Relaxed structures: NiAg2Al3

One point defect at a time was put into NiAg2Al3: Al-on-Ni antisite; Ag-on-Ni antisite; H interstitial. The perfect cell has 24 atoms. Its lattice was held, and the atoms relaxed.

A neutral Al-on-Ni antisite in NiAg2Al3 (P4/mmm), 24-atom cell, relaxed in PBE (VASP):
{"group": "I4/mmm", "cell": {"a": 5.907, "c": 20.767}, "sites": [["Ag", "4e", 0, 0, 0.1637], ["Ag", "4e", 0, 0, 0.3421], ["Ag", "8g", 0, 0.5, 0.16], ["Al", "2b", 0, 0, 0.5], ["Al", "8f", 0.25, 0.25, 0.25], ["Al", "16m", 0.2405, 0.2405, 0.0708], ["Ni", "2a", 0, 0, 0], ["Ni", "4c", 0, 0.5, 0]]}

A neutral Ag-on-Ni antisite in NiAg2Al3 (P4/mmm), 24-atom cell, relaxed in PBE (VASP):
{"group": "I4/mmm", "cell": {"a": 5.907, "c": 20.767}, "sites": [["Ag", "2b", 0, 0, 0.5], ["Ag", "4e", 0, 0, 0.1638], ["Ag", "4e", 0, 0, 0.3417], ["Ag", "8g", 0, 0.5, 0.1596], ["Al", "8f", 0.25, 0.25, 0.25], ["Al", "16m", 0.2393, 0.2393, 0.0703], ["Ni", "2a", 0, 0, 0], ["Ni", "4c", 0, 0.5, 0]]}

A neutral H interstitial in NiAg2Al3 (P4/mmm), 24-atom cell, relaxed in PBE (VASP):
{"group": "Immm", "cell": {"a": 5.907, "b": 5.907, "c": 20.767}, "sites": [["Ag", "8m", 0.2488, 0.5, 0.1612], ["Ag", "8m", 0.2495, 0.5, 0.3426], ["Al", "8l", 0, 0.2441, 0.4309], ["Al", "8l", 0, 0.2492, 0.25], ["Al", "8l", 0, 0.2567, 0.068], ["H", "2b", 0, 0.5, 0.5], ["Ni", "4e", 0.2273, 0, 0], ["Ni", "4f", 0.244, 0, 0.5]]}
